Relaxed structures: InSc2AlN4

One point defect at a time was put into InSc2AlN4: N vacancy (next to 2 In and 2 Sc); Al vacancy. The perfect cell has 32 atoms. Its lattice was held, and the atoms relaxed.

InSc2AlN4 (P-4m2), relaxed in r2SCAN (VASP):
{"group": "P-4m2", "cell": {"a": 3.403, "c": 9.446}, "sites": [["Al", "1b", 0.5, 0.5, 0], ["In", "1c", 0.5, 0.5, 0.5], ["N", "2g", 0, 0.5, 0.3594], ["N", "2g", 0, 0.5, 0.8989], ["Sc", "2e", 0, 0, 0.2311]]}

A neutral N vacancy (next to 2 In and 2 Sc) in InSc2AlN4 (P-4m2), 32-atom cell, spin-polarized, relaxed in r2SCAN (VASP):
{"group": "Imm2", "cell": {"a": 6.807, "b": 6.807, "c": 18.892}, "sites": [["Al", "4c", 0.2459, 0.5, 0.499], ["Al", "4c", 0.2464, 0, 0.5003], ["In", "4c", 0.2327, 0, 0.2558], ["In", "4c", 0.2475, 0, 0.7494], ["N", "2a", 0, 0, 0.0479], ["N", "2a", 0, 0, 0.5527], ["N", "2a", 0, 0, 0.8208], ["N", "2b", 0, 0.5, 0.0493], ["N", "2b", 0, 0.5, 0.3208], ["N", "2b", 0, 0.5, 0.5513], ["N", "2b", 0, 0.5, 0.8199], ["N", "8e", 0.2428, 0.2489, 0.4476], ["N", "8e", 0.2478, 0.2469, 0.1807], ["Sc", "4d", 0, 0.2475, 0.3804], ["Sc", "4d", 0, 0.2485, 0.1153], ["Sc", "4d", 0, 0.2517, 0.884], ["Sc", "4d", 0, 0.2523, 0.6177]]}

A neutral N vacancy (next to 2 In and 2 Sc) in InSc2AlN4 (P-4m2), 32-atom cell, spin-polarized, relaxed in PBEsol (VASP):
{"group": "Imm2", "cell": {"a": 6.792, "b": 6.792, "c": 18.758}, "sites": [["Al", "4c", 0.2456, 0, 0.4989], ["Al", "4c", 0.2461, 0.5, 0.5003], ["In", "4c", 0.2322, 0.5, 0.2559], ["In", "4c", 0.2475, 0.5, 0.7496], ["N", "2a", 0, 0, 0.0499], ["N", "2a", 0, 0, 0.3211], ["N", "2a", 0, 0, 0.5521], ["N", "2a", 0, 0, 0.8199], ["N", "2b", 0, 0.5, 0.0484], ["N", "2b", 0, 0.5, 0.5536], ["N", "2b", 0, 0.5, 0.8211], ["N", "8e", 0.2424, 0.2512, 0.4468], ["N", "8e", 0.2476, 0.2532, 0.1806], ["Sc", "4d", 0, 0.2477, 0.6181], ["Sc", "4d", 0, 0.2481, 0.8838], ["Sc", "4d", 0, 0.2515, 0.1155], ["Sc", "4d", 0, 0.2529, 0.3799]]}

A neutral Al vacancy in InSc2AlN4 (P-4m2), 32-atom cell, spin-polarized, relaxed in r2SCAN (VASP):
{"group": "I-4m2", "cell": {"a": 6.807, "c": 18.892}, "sites": [["Al", "2b", 0, 0, 0.5], ["Al", "4f", 0, 0.5, 0.5088], ["In", "2c", 0, 0.5, 0.25], ["In", "2d", 0, 0.5, 0.75], ["In", "4e", 0, 0, 0.2443], ["N", "8i", 0, 0.2413, 0.3147], ["N", "8i", 0, 0.2447, 0.554], ["N", "8i", 0, 0.2542, 0.8224], ["N", "8i", 0, 0.313, 0.061], ["Sc", "16j", 0.2415, 0.248, 0.3814]]}

A neutral Al vacancy in InSc2AlN4 (P-4m2), 32-atom cell, spin-polarized, relaxed in PBEsol (VASP):
{"group": "I-4m2", "cell": {"a": 6.792, "c": 18.758}, "sites": [["Al", "2b", 0, 0, 0.5], ["Al", "4f", 0, 0.5, 0.5102], ["In", "2c", 0, 0.5, 0.25], ["In", "2d", 0, 0.5, 0.75], ["In", "4e", 0, 0, 0.2434], ["N", "8i", 0, 0.2404, 0.3143], ["N", "8i", 0, 0.2437, 0.555], ["N", "8i", 0, 0.255, 0.823], ["N", "8i", 0, 0.3168, 0.062], ["Sc", "16j", 0.2406, 0.2482, 0.381]]}
